Relaxed structures: Co8Sn

Films of Co8Sn were cut with (100) or (101) faces. Each has the bulk's composition, and bare surfaces. Indices refer to the conventional cell of the ordered crystal (I4/mmm). On the cubic axes of the simpler crystal in which Co and Sn aren't told apart, (100) is of the type {110} and (101) is of the type {311}. The in-plane lattice was held at the bulk's, and all atoms relaxed.

Co8Sn (I4/mmm), spin-polarized, relaxed in PBEsol:
{"group": "I4/mmm", "cell": {"a": 7.559, "c": 3.562}, "sites": [["Co", "8h", 0.1789, 0.1789, 0.5], ["Co", "8i", 0, 0.3456, 0], ["Sn", "2a", 0, 0, 0]]}

The (100) surface of Co8Sn (I4/mmm), 11.3 Å film, spin-polarized, relaxed in r2SCAN:
27
Lattice="7.6738 0 0 0 3.622 0 0 0 23.263" pbc="T T F"
Co 0 0 6.72
Co 2.265 0 6.676
Co 5.408 0 6.676
Sn 3.837 1.811 7.617
Co 1.18 1.811 7.805
Co 6.494 1.811 7.805
Co 0 0 9.015
Co 2.495 0 9.182
Co 5.179 0 9.182
Co 1.392 1.811 10.252
Co 6.282 1.811 10.252
Co 3.837 1.811 10.409
Sn 0 0 11.632
Co 2.649 0 11.632
Co 5.025 0 11.632
Co 3.837 1.811 12.854
Co 1.392 1.811 13.011
Co 6.282 1.811 13.011
Co 2.495 0 14.081
Co 5.179 0 14.081
Co 0 0 14.248
Co 1.18 1.811 15.458
Co 6.494 1.811 15.458
Sn 3.837 1.811 15.646
Co 0 0 16.543
Co 2.265 0 16.587
Co 5.408 0 16.587

The (100) surface of Co8Sn (I4/mmm), 11.3 Å film, spin-polarized, relaxed in PBEsol:
27
Lattice="7.5591 0 0 0 3.562 0 0 0 23.263" pbc="T T F"
Co 2.27 0 6.744
Co 5.29 0 6.744
Co 0 0 6.783
Sn 3.78 1.781 7.687
Co 1.168 1.781 7.848
Co 6.391 1.781 7.848
Co 0 0 9.072
Co 2.455 0 9.194
Co 5.104 0 9.194
Co 1.366 1.781 10.291
Co 6.193 1.781 10.291
Co 3.78 1.781 10.429
Sn 0 0 11.632
Co 2.622 0 11.632
Co 4.937 0 11.632
Co 3.78 1.781 12.834
Co 1.366 1.781 12.972
Co 6.193 1.781 12.972
Co 2.455 0 14.069
Co 5.104 0 14.069
Co 0 0 14.191
Co 1.168 1.781 15.415
Co 6.391 1.781 15.415
Sn 3.78 1.781 15.576
Co 0 0 16.48
Co 2.27 0 16.519
Co 5.29 0 16.519

The (101) surface of Co8Sn (I4/mmm), 9.7 Å film, spin-polarized, relaxed in r2SCAN:
27
Lattice="5.7204 -0.0007 0 -0.5726 5.6917 0 0 0 21.6722" pbc="T T F"
Co 0.496 1.398 6.644
Co 3.807 5.058 6.644
Co 2.545 2.872 6.68
Sn 0.639 4.596 7.037
Co 2.916 0.861 7.711
Co 4.583 2.703 7.711
Co 1.141 2.358 8.639
Co 2.915 4.32 8.639
Co 5.147 0.518 8.721
Co 1.684 0.284 9.749
Co 3.509 2 9.736
Co 5.033 3.987 9.749
Co -0.059 1.661 10.836
Sn 1.715 3.622 10.836
Co 3.489 5.584 10.836
Co 2.319 1.268 11.923
Co 4.118 3.257 11.923
Co -0.079 5.245 11.936
Co 4.577 1.034 12.951
Co 0.515 2.924 13.034
Co 2.29 4.886 13.034
Co 1.087 0.692 13.961
Co 4.568 4.54 13.961
Sn 2.791 2.649 14.635
Co 3.507 0.155 15.028
Co 5.344 2.186 15.028
Co 0.886 4.372 14.992

The (101) surface of Co8Sn (I4/mmm), 9.7 Å film, spin-polarized, relaxed in PBEsol:
27
Lattice="5.634 0.0001 0 -0.5631 5.6058 0 0 0 21.6722" pbc="T T F"
Co 0.476 1.384 6.713
Co 2.435 2.894 6.701
Co 3.742 4.994 6.713
Sn 0.606 4.548 7.158
Co 2.845 0.89 7.689
Co 4.47 2.687 7.689
Co 5.064 0.516 8.733
Co 1.113 2.324 8.686
Co 2.87 4.266 8.686
Co 3.449 1.977 9.728
Co 1.664 0.275 9.764
Co 4.964 3.922 9.764
Co -0.059 1.635 10.836
Sn 1.69 3.568 10.836
Co 3.439 5.501 10.836
Co 2.278 1.255 11.908
Co 4.05 3.214 11.908
Co -0.069 5.159 11.944
Co 4.513 1.014 12.939
Co 0.51 2.87 12.986
Co 2.267 4.812 12.986
Co 1.098 0.64 13.983
Co 4.543 4.449 13.983
Sn 2.774 2.587 14.515
Co 3.467 0.146 14.959
Co 5.272 2.142 14.959
Co 0.945 4.242 14.971
